Relaxed structures: LuOF

Films of LuOF with (0001) faces were cut to different thicknesses. Each has the bulk's composition, and bare surfaces. The in-plane lattice was held at the bulk's, and all atoms relaxed.

LuOF (R-3m), relaxed in r2SCAN (VASP):
{"group": "R-3m", "cell": {"a": 3.733, "c": 18.603}, "sites": [["F", "6c", 0, 0, 0.1308], ["Lu", "6c", 0, 0, 0.2588], ["O", "6c", 0, 0, 0.379]]}

LuOF (R-3m), relaxed in PBEsol+D3(BJ) (SIESTA):
{"group": "R-3m", "cell": {"a": 3.7, "c": 18.44}, "sites": [["F", "6c", 0, 0, 0.1307], ["Lu", "6c", 0, 0, 0.2588], ["O", "6c", 0, 0, 0.379]]}

The (0001) surface of LuOF (R-3m), 6.2 Å film, relaxed in r2SCAN (VASP):
6
Lattice="3.7334 0 0 -1.8667 3.2332 0 0 0 17.4986" pbc="T T F"
O 1.867 1.078 6.506
Lu 0 2.155 7.075
F 0 0 8.145
F 0 2.155 9.354
Lu 0 0 10.423
O 1.867 1.078 10.993

The (0001) surface of LuOF (R-3m), 6.2 Å film, relaxed in PBEsol (VASP):
6
Lattice="3.7165 0 0 -1.8582 3.2185 0 0 0 17.4986" pbc="T T F"
O 1.858 1.073 6.509
Lu 0 2.146 7.076
F 0 0 8.148
F 0 2.146 9.35
Lu 0 0 10.423
O 1.858 1.073 10.99

The (0001) surface of LuOF (R-3m), 6.2 Å film, relaxed in LDA (GPAW):
6
Lattice="3.6677 0 0 -1.8338 3.1763 0 0 0 17.4986" pbc="T T F"
O 1.834 1.059 6.543
Lu 0 2.118 7.103
F 0 0 8.159
F 0 2.118 9.339
Lu 0 0 10.395
O 1.834 1.059 10.955

The (0001) surface of LuOF (R-3m), 6.2 Å film, relaxed in PBEsol+D3(BJ) (SIESTA):
6
Lattice="3.7004 0 0 -1.8502 3.2046 0 0 0 17.4986" pbc="T T F"
O 1.85 1.068 6.498
Lu 0 2.136 7.077
F 0 0 8.143
F 0 2.136 9.356
Lu 0 0 10.422
O 1.85 1.068 11

The (0001) surface of LuOF (R-3m), 12.4 Å film, relaxed in r2SCAN (VASP):
12
Lattice="3.7334 0 0 -1.8667 3.2332 0 0 0 23.6848" pbc="T T F"
O 1.867 1.078 6.483
Lu 0 2.155 7.057
F 0 0 8.112
F 0 2.155 9.382
Lu 0 0 10.448
O 1.867 1.078 10.986
O 0 0 12.698
Lu 1.867 1.078 13.237
F 0 2.155 14.303
F 1.867 1.078 15.573
Lu 0 2.155 16.628
O 0 0 17.201

The (0001) surface of LuOF (R-3m), 12.4 Å film, relaxed in PBEsol (VASP):
12
Lattice="3.7165 0 0 -1.8582 3.2185 0 0 0 23.6848" pbc="T T F"
O 1.858 1.073 6.499
Lu 0 2.146 7.07
F 0 0 8.126
F 0 2.146 9.394
Lu 0 0 10.46
O 1.858 1.073 10.992
O 0 0 12.693
Lu 1.858 1.073 13.225
F 0 2.146 14.291
F 1.858 1.073 15.559
Lu 0 2.146 16.615
O 0 0 17.186

The (0001) surface of LuOF (R-3m), 12.4 Å film, relaxed in LDA (GPAW):
12
Lattice="3.6677 0 0 -1.8338 3.1763 0 0 0 23.6848" pbc="T T F"
O 1.834 1.059 6.575
Lu 0 2.118 7.139
F 0 0 8.178
F 0 2.118 9.421
Lu 0 0 10.471
O 1.834 1.059 10.999
O 0 0 12.686
Lu 1.834 1.059 13.214
F 0 2.118 14.264
F 1.834 1.059 15.507
Lu 0 2.118 16.546
O 0 0 17.11

The (0001) surface of LuOF (R-3m), 12.4 Å film, relaxed in PBEsol+D3(BJ) (SIESTA):
12
Lattice="3.7004 0 0 -1.8502 3.2046 0 0 0 23.6848" pbc="T T F"
O 1.85 1.068 6.512
Lu 0 2.136 7.092
F 0 0 8.14
F 0 2.136 9.408
Lu 0 0 10.462
O 1.85 1.068 10.995
O 0 0 12.69
Lu 1.85 1.068 13.223
F 0 2.136 14.276
F 1.85 1.068 15.545
Lu 0 2.136 16.593
O 0 0 17.173

The (0001) surface of LuOF (R-3m), 18.6 Å film, relaxed in r2SCAN (VASP):
18
Lattice="3.7334 0 0 -1.8667 3.2332 0 0 0 29.8711" pbc="T T F"
O 1.867 1.078 6.481
Lu 0 2.155 7.055
F 0 0 8.107
F 0 2.155 9.376
Lu 0 0 10.438
O 1.867 1.078 10.976
O 0 0 12.682
Lu 1.867 1.078 13.219
F 0 2.155 14.269
F 1.867 1.078 15.602
Lu 0 2.155 16.652
O 0 0 17.189
O 0 2.155 18.895
Lu 0 0 19.433
F 1.867 1.078 20.495
F 0 0 21.764
Lu 1.867 1.078 22.816
O 0 2.155 23.39

The (0001) surface of LuOF (R-3m), 18.6 Å film, relaxed in PBEsol (VASP):
18
Lattice="3.7165 0 0 -1.8582 3.2185 0 0 0 29.8711" pbc="T T F"
O 1.858 1.073 6.494
Lu 0 2.146 7.065
F 0 0 8.12
F 0 2.146 9.389
Lu 0 0 10.455
O 1.858 1.073 10.989
O 0 0 12.683
Lu 1.858 1.073 13.217
F 0 2.146 14.266
F 1.858 1.073 15.605
Lu 0 2.146 16.655
O 0 0 17.188
O 0 2.146 18.882
Lu 0 0 19.416
F 1.858 1.073 20.482
F 0 0 21.751
Lu 1.858 1.073 22.806
O 0 2.146 23.378

The (0001) surface of LuOF (R-3m), 18.6 Å film, relaxed in LDA (GPAW):
18
Lattice="3.6677 0 0 -1.8338 3.1763 0 0 0 29.8711" pbc="T T F"
O 1.834 1.059 6.612
Lu 0 2.118 7.177
F 0 0 8.215
F 0 2.118 9.458
Lu 0 0 10.508
O 1.834 1.059 11.037
O 0 0 12.717
Lu 1.834 1.059 13.247
F 0 2.118 14.281
F 1.834 1.059 15.59
Lu 0 2.118 16.624
O 0 0 17.154
O 0 2.118 18.834
Lu 0 0 19.363
F 1.834 1.059 20.413
F 0 0 21.656
Lu 1.834 1.059 22.694
O 0 2.118 23.259

The (0001) surface of LuOF (R-3m), 18.6 Å film, relaxed in PBEsol+D3(BJ) (SIESTA):
18
Lattice="3.7004 0 0 -1.8502 3.2046 0 0 0 29.8711" pbc="T T F"
O 1.85 1.068 6.53
Lu 0 2.136 7.11
F 0 0 8.158
F 0 2.136 9.427
Lu 0 0 10.481
O 1.85 1.068 11.014
O 0 0 12.703
Lu 1.85 1.068 13.236
F 0 2.136 14.273
F 1.85 1.068 15.598
Lu 0 2.136 16.635
O 0 0 17.168
O 0 2.136 18.858
Lu 0 0 19.391
F 1.85 1.068 20.444
F 0 0 21.713
Lu 1.85 1.068 22.761
O 0 2.136 23.341
